Relaxed structures: AgSnSiSe4

In AgSnSiSe4, a fraction x of the Si atoms was replaced by Ge. Every composition used one cell of 14 atoms with 2 of these sites, and the atoms and the lattice relaxed.

AgSnSiSe4 (C2), relaxed in PBEsol:
{"group": "C2", "cell": {"a": 8.658, "b": 10.38, "c": 6.129, "beta": 134.9}, "sites": [["Ag", "2a", 0, 0.9998, 0], ["Se", "4c", 0.2235, 0.8504, 0.4778], ["Se", "4c", 0.2451, 0.6499, 0.9683], ["Si", "2b", 0, 0.75, 0.5], ["Sn", "2a", 0, 0.4997, 0]]}

AgSnSiSe4 (C2), relaxed in r2SCAN:
{"group": "C2", "cell": {"a": 8.857, "b": 10.39, "c": 6.269, "beta": 134.86}, "sites": [["Ag", "2a", 0, 0.9997, 0], ["Se", "4c", 0.2191, 0.8535, 0.4842], ["Se", "4c", 0.234, 0.6469, 0.9528], ["Si", "2b", 0, 0.75, 0.5], ["Sn", "2a", 0, 0.4996, 0]]}

AgSnSiSe4 (C2), relaxed in HSE06:
{"group": "C2", "cell": {"a": 8.893, "b": 10.431, "c": 6.293, "beta": 134.85}, "sites": [["Ag", "2a", 0, 0.9998, 0], ["Se", "4c", 0.2184, 0.8545, 0.4875], ["Se", "4c", 0.23, 0.6458, 0.9482], ["Si", "2b", 0, 0.75, 0.5], ["Sn", "2a", 0, 0.4995, 0]]}

AgSnSiSe4 (C2), relaxed in HSE12:
{"group": "C2", "cell": {"a": 8.888, "b": 10.395, "c": 6.289, "beta": 134.84}, "sites": [["Ag", "2a", 0, 0.9998, 0], ["Se", "4c", 0.2186, 0.8546, 0.4885], ["Se", "4c", 0.2292, 0.6458, 0.9476], ["Si", "2b", 0, 0.75, 0.5], ["Sn", "2a", 0, 0.4995, 0]]}

Ag2Sn2SiGeSe8 (C2), unstable to distortion according to a learned potential, relaxed in HSE06:
{"group": "C2", "cell": {"a": 8.922, "b": 10.563, "c": 8.889, "beta": 90.17}, "sites": [["Ag", "4c", 0.2458, 0.7499, 0.7502], ["Ge", "2b", 0, 0.4979, 0.5], ["Se", "4c", 0.0029, 0.6059, 0.733], ["Se", "4c", 0.0091, 0.1065, 0.2241], ["Se", "4c", 0.2237, 0.8987, 0.9915], ["Se", "4c", 0.2322, 0.3895, 0.4976], ["Si", "2a", 0, 0.0021, 0], ["Sn", "4c", 0.2484, 0.2495, 0.7554]]}

Ag2Sn2SiGeSe8 (C2), unstable to distortion according to a learned potential, relaxed in HSE12:
{"group": "C2", "cell": {"a": 8.917, "b": 10.526, "c": 8.884, "beta": 90.16}, "sites": [["Ag", "4c", 0.2461, 0.7499, 0.7501], ["Ge", "2b", 0, 0.498, 0.5], ["Se", "4c", 0.0023, 0.6061, 0.7324], ["Se", "4c", 0.0086, 0.1064, 0.2239], ["Se", "4c", 0.2234, 0.8985, 0.9919], ["Se", "4c", 0.2317, 0.3897, 0.4981], ["Si", "2a", 0, 0.002, 0], ["Sn", "4c", 0.2482, 0.2495, 0.7553]]}

AgSnGeSe4 (C2), relaxed in PBEsol:
{"group": "C2", "cell": {"a": 8.548, "b": 10.769, "c": 6.055, "beta": 134.69}, "sites": [["Ag", "2a", 0, 0, 0], ["Ge", "2b", 0, 0.75, 0.5], ["Se", "4c", 0.2345, 0.8537, 0.4774], ["Se", "4c", 0.2455, 0.1469, 0.011], ["Sn", "2a", 0, 0.4989, 0]]}

AgSnGeSe4 (C2), relaxed in r2SCAN (doubtful: the cells may differ in a second way, such as a distortion that only some of them made, so their differences needn't come from the stated change):
{"group": "C2", "cell": {"a": 8.805, "b": 10.679, "c": 6.235, "beta": 134.6}, "sites": [["Ag", "2a", 0, 0.9998, 0], ["Ge", "2b", 0, 0.75, 0.5], ["Se", "4c", 0.2279, 0.857, 0.4839], ["Se", "4c", 0.2411, 0.6438, 0.9691], ["Sn", "2a", 0, 0.4986, 0]]}

AgSnGeSe4 (C2), relaxed in HSE06 (doubtful: the cells may differ in a second way, such as a distortion that only some of them made, so their differences needn't come from the stated change):
{"group": "C2", "cell": {"a": 8.863, "b": 10.704, "c": 6.272, "beta": 134.5}, "sites": [["Ag", "2a", 0, 0.0001, 0], ["Ge", "2b", 0, 0.75, 0.5], ["Se", "4c", 0.2263, 0.8586, 0.4873], ["Se", "4c", 0.2353, 0.6422, 0.9621], ["Sn", "2a", 0, 0.4982, 0]]}

AgSnGeSe4 (C2), relaxed in HSE12 (doubtful: the cells may differ in a second way, such as a distortion that only some of them made, so their differences needn't come from the stated change):
{"group": "C2", "cell": {"a": 8.854, "b": 10.641, "c": 6.269, "beta": 134.31}, "sites": [["Ag", "2a", 0, 0.0003, 0], ["Ge", "2b", 0, 0.7501, 0.5], ["Se", "4c", 0.226, 0.859, 0.4878], ["Se", "4c", 0.2333, 0.6422, 0.9601], ["Sn", "2a", 0, 0.4973, 0]]}
